Relaxed structures: Fe3Ni2

Films of Fe3Ni2 with (0001) faces were cut to different thicknesses. Each has the bulk's composition, and bare surfaces. Indices refer to the conventional cell of the ordered crystal (R-3m). On the cubic axes of the simpler crystal in which Fe and Ni aren't told apart, (0001) is of the type {111}. The in-plane lattice was held at the bulk's, and all atoms relaxed.

Fe3Ni2 (R-3m), spin-polarized, relaxed in PBEsol (VASP):
{"group": "R-3m", "cell": {"a": 3.968, "c": 12.094}, "sites": [["Fe", "3b", 0, 0, 0.5], ["Fe", "6c", 0, 0, 0.3034], ["Ni", "6c", 0, 0, 0.1033]]}

The (0001) surface of Fe3Ni2 (R-3m), 4.0 Å film, spin-polarized, relaxed in PBEsol (VASP):
5
Lattice="3.9683 0 0 -1.9842 3.4367 0 0 0 16.3082" pbc="T T F"
Ni 0 0 6.798
Fe 1.984 1.146 7.242
Fe 0 2.291 8.154
Fe 0 0 9.066
Ni 1.984 1.146 9.51

The (0001) surface of Fe3Ni2 (R-3m), 8.1 Å film, spin-polarized, relaxed in PBEsol (VASP):
10
Lattice="3.9683 0 0 -1.9842 3.4367 0 0 0 20.3397" pbc="T T F"
Fe 1.984 1.146 6.67
Ni 0 0 7.547
Fe 0 2.291 7.942
Ni 1.984 1.146 8.953
Fe 0 0 9.942
Fe 0 2.291 10.398
Ni 1.984 1.146 11.386
Fe 0 0 12.398
Ni 0 2.291 12.793
Fe 1.984 1.146 13.67

The (0001) surface of Fe3Ni2 (R-3m), 12.1 Å film, spin-polarized, relaxed in PBEsol (VASP):
15
Lattice="3.9683 0 0 -1.9842 3.4367 0 0 0 24.3711" pbc="T T F"
Fe 1.984 1.146 6.682
Ni 0 0 7.482
Fe 0 2.291 7.957
Ni 1.984 1.146 8.977
Fe 0 0 9.833
Fe 0 2.291 10.472
Ni 1.984 1.146 11.457
Fe 0 0 12.186
Ni 0 2.291 12.914
Fe 1.984 1.146 13.899
Fe 0 0 14.538
Ni 0 2.291 15.394
Fe 1.984 1.146 16.414
Ni 0 0 16.89
Fe 0 2.291 17.689
